Relaxed structures: NbW2S2Se4

In NbW2S2Se4, every W atom was replaced by Sn or Re. Each began in the structure of NbW2S2Se4, and the atoms and the lattice relaxed within its symmetry.

NbW2S2Se4 (P3m1), unstable to distortion according to a learned potential, relaxed in rev-vdW-DF2 (VASP):
{"group": "P3m1", "cell": {"a": 3.31, "c": 19.577}, "sites": [["Nb", "1a", 0, 0, 0.9997], ["S", "1b", "1/3", "2/3", 0.0799], ["S", "1b", "1/3", "2/3", 0.9192], ["Se", "1a", 0, 0, 0.593], ["Se", "1a", 0, 0, 0.7649], ["Se", "1b", "1/3", "2/3", 0.2612], ["Se", "1b", "1/3", "2/3", 0.4332], ["W", "1a", 0, 0, 0.3473], ["W", "1b", "1/3", "2/3", 0.6788]]}

NbW2S2Se4 (P3m1), unstable to distortion according to a learned potential, relaxed in BEEF-vdW (VASP):
{"group": "P3m1", "cell": {"a": 3.337, "c": 20.763}, "sites": [["Nb", "1a", 0, 0, 0.0024], ["S", "1b", "1/3", "2/3", 0.078], ["S", "1b", "1/3", "2/3", 0.9268], ["Se", "1a", 0, 0, 0.5984], ["Se", "1a", 0, 0, 0.7606], ["Se", "1b", "1/3", "2/3", 0.2628], ["Se", "1b", "1/3", "2/3", 0.425], ["W", "1a", 0, 0, 0.3439], ["W", "1b", "1/3", "2/3", 0.6795]]}

NbSn2S2Se4 (P3m1), unstable to distortion according to a learned potential, relaxed in r2SCAN+D3(BJ) (VASP):
{"group": "P3m1", "cell": {"a": 3.603, "c": 19.068}, "sites": [["Nb", "1a", 0, 0, 0.9982], ["S", "1b", "1/3", "2/3", 0.0752], ["S", "1b", "1/3", "2/3", 0.921], ["Se", "1a", 0, 0, 0.586], ["Se", "1a", 0, 0, 0.7682], ["Se", "1b", "1/3", "2/3", 0.2593], ["Se", "1b", "1/3", "2/3", 0.4416], ["Sn", "1a", 0, 0, 0.35], ["Sn", "1b", "1/3", "2/3", 0.6777]]}

NbSn2S2Se4 (P3m1), unstable to distortion according to a learned potential, relaxed in rev-vdW-DF2 (VASP):
{"group": "P3m1", "cell": {"a": 3.645, "c": 17.941}, "sites": [["Nb", "1a", 0, 0, 0.0044], ["S", "1b", "1/3", "2/3", 0.084], ["S", "1b", "1/3", "2/3", 0.923], ["Se", "1a", 0, 0, 0.5729], ["Se", "1a", 0, 0, 0.7732], ["Se", "1b", "1/3", "2/3", 0.2476], ["Se", "1b", "1/3", "2/3", 0.4494], ["Sn", "1a", 0, 0, 0.3461], ["Sn", "1b", "1/3", "2/3", 0.6768]]}

NbSn2S2Se4 (P3m1), unstable to distortion according to a learned potential, relaxed in BEEF-vdW (VASP):
{"group": "P3m1", "cell": {"a": 3.657, "c": 19.749}, "sites": [["Nb", "1a", 0, 0, 0.9997], ["S", "1b", "1/3", "2/3", 0.0744], ["S", "1b", "1/3", "2/3", 0.9249], ["Se", "1a", 0, 0, 0.5836], ["Se", "1a", 0, 0, 0.7632], ["Se", "1b", "1/3", "2/3", 0.2628], ["Se", "1b", "1/3", "2/3", 0.4425], ["Sn", "1a", 0, 0, 0.3521], ["Sn", "1b", "1/3", "2/3", 0.6742]]}

NbRe2S2Se4 (P3m1), unstable to distortion according to a learned potential, relaxed in rev-vdW-DF2 (VASP):
{"group": "P3m1", "cell": {"a": 3.309, "c": 18.978}, "sites": [["Nb", "1a", 0, 0, 0.9982], ["Re", "1a", 0, 0, 0.3471], ["Re", "1b", "1/3", "2/3", 0.6803], ["S", "1b", "1/3", "2/3", 0.0806], ["S", "1b", "1/3", "2/3", 0.9154], ["Se", "1a", 0, 0, 0.5916], ["Se", "1a", 0, 0, 0.7672], ["Se", "1b", "1/3", "2/3", 0.2607], ["Se", "1b", "1/3", "2/3", 0.4364]]}

NbRe2S2Se4 (P3m1), unstable to distortion according to a learned potential, relaxed in BEEF-vdW (VASP):
{"group": "P3m1", "cell": {"a": 3.411, "c": 19.623}, "sites": [["Nb", "1a", 0, 0, 0.9987], ["Re", "1a", 0, 0, 0.3445], ["Re", "1b", "1/3", "2/3", 0.6826], ["S", "1b", "1/3", "2/3", 0.077], ["S", "1b", "1/3", "2/3", 0.9199], ["Se", "1a", 0, 0, 0.6021], ["Se", "1a", 0, 0, 0.7639], ["Se", "1b", "1/3", "2/3", 0.2636], ["Se", "1b", "1/3", "2/3", 0.425]]}
